Relaxed structures: Ta3In

In Ta3In, every Ta atom was replaced by V or W. Each began in the structure of Ta3In, and the atoms and the lattice relaxed within its symmetry.

Ta3In (Pm-3n), relaxed in HSE12s (our DFT code):
{"group": "Pm-3n", "cell": {"a": 5.299}, "sites": [["In", "2a", 0, 0, 0], ["Ta", "6c", 0, 0.5, 0.25]]}

V3In (Pm-3n), spin-polarized, unstable to distortion according to a learned potential, relaxed in r2SCAN (our DFT code):
{"group": "Pm-3n", "cell": {"a": 4.951}, "sites": [["In", "2a", 0, 0, 0], ["V", "6c", 0, 0.5, 0.25]]}

V3In (Pm-3n), spin-polarized, unstable to distortion according to a learned potential, relaxed in PBEsol (our DFT code):
{"group": "Pm-3n", "cell": {"a": 4.905}, "sites": [["In", "2a", 0, 0, 0], ["V", "6c", 0, 0.5, 0.25]]}

V3In (Pm-3n), spin-polarized, unstable to distortion according to a learned potential, relaxed in LDA (Quantum ESPRESSO) (doubtful):
{"group": "Pm-3n", "cell": {"a": 4.851}, "sites": [["In", "2a", 0, 0, 0], ["V", "6c", 0, 0.5, 0.25]]}

V3In (Pm-3n), spin-polarized, unstable to distortion according to a learned potential, relaxed in MS-PBEl (VASP):
{"group": "Pm-3n", "cell": {"a": 4.965}, "sites": [["In", "2a", 0, 0, 0], ["V", "6c", 0, 0.5, 0.25]]}

V3In (Pm-3n), spin-polarized, unstable to distortion according to a learned potential, relaxed in HSE06 (our DFT code):
{"group": "Pm-3n", "cell": {"a": 4.946}, "sites": [["In", "2a", 0, 0, 0], ["V", "6c", 0, 0.5, 0.25]]}

V3In (Pm-3n), spin-polarized, unstable to distortion according to a learned potential, relaxed in HSE12s (our DFT code) (doubtful):
{"group": "Pm-3n", "cell": {"a": 5.203}, "sites": [["In", "2a", 0, 0, 0], ["V", "6c", 0, 0.5, 0.25]]}

W3In (Pm-3n), relaxed in PBEsol (our DFT code):
{"group": "Pm-3n", "cell": {"a": 5.082}, "sites": [["In", "2a", 0, 0, 0], ["W", "6c", 0, 0.5, 0.25]]}

W3In (Pm-3n), relaxed in LDA (Quantum ESPRESSO):
{"group": "Pm-3n", "cell": {"a": 5.046}, "sites": [["In", "2a", 0, 0, 0], ["W", "6c", 0, 0.5, 0.25]]}

W3In (Pm-3n), relaxed in MS-PBEl (VASP):
{"group": "Pm-3n", "cell": {"a": 5.095}, "sites": [["In", "2a", 0, 0, 0], ["W", "6c", 0, 0.5, 0.25]]}

W3In (Pm-3n), relaxed in HSE06 (our DFT code):
{"group": "Pm-3n", "cell": {"a": 5.095}, "sites": [["In", "2a", 0, 0, 0], ["W", "6c", 0, 0.5, 0.25]]}

W3In (Pm-3n), relaxed in HSE12s (our DFT code):
{"group": "Pm-3n", "cell": {"a": 5.088}, "sites": [["In", "2a", 0, 0, 0], ["W", "6c", 0, 0.5, 0.25]]}

V3In (Pm-3n), held on the lattice of Ta3In, spin-polarized, relaxed in r2SCAN (our DFT code):
{"group": "Pm-3n", "cell": {"a": 5.299}, "sites": [["In", "2a", 0, 0, 0], ["V", "6c", 0, 0.5, 0.25]]}

V3In (Pm-3n), held on the lattice of Ta3In, spin-polarized, relaxed in PBEsol (our DFT code):
{"group": "Pm-3n", "cell": {"a": 5.263}, "sites": [["In", "2a", 0, 0, 0], ["V", "6c", 0, 0.5, 0.25]]}

V3In (Pm-3n), held on the lattice of Ta3In, spin-polarized, relaxed in LDA (Quantum ESPRESSO) (doubtful):
{"group": "Pm-3n", "cell": {"a": 5.215}, "sites": [["In", "2a", 0, 0, 0], ["V", "6c", 0, 0.5, 0.25]]}

V3In (Pm-3n), held on the lattice of Ta3In, spin-polarized, relaxed in MS-PBEl (VASP):
{"group": "Pm-3n", "cell": {"a": 5.279}, "sites": [["In", "2a", 0, 0, 0], ["V", "6c", 0, 0.5, 0.25]]}

V3In (Pm-3n), held on the lattice of Ta3In, spin-polarized, relaxed in HSE06 (our DFT code) (doubtful):
{"group": "Pm-3n", "cell": {"a": 5.299}, "sites": [["In", "2a", 0, 0, 0], ["V", "6c", 0, 0.5, 0.25]]}

V3In (Pm-3n), held on the lattice of Ta3In, spin-polarized, relaxed in HSE12s (our DFT code) (doubtful):
{"group": "Pm-3n", "cell": {"a": 5.299}, "sites": [["In", "2a", 0, 0, 0], ["V", "6c", 0, 0.5, 0.25]]}
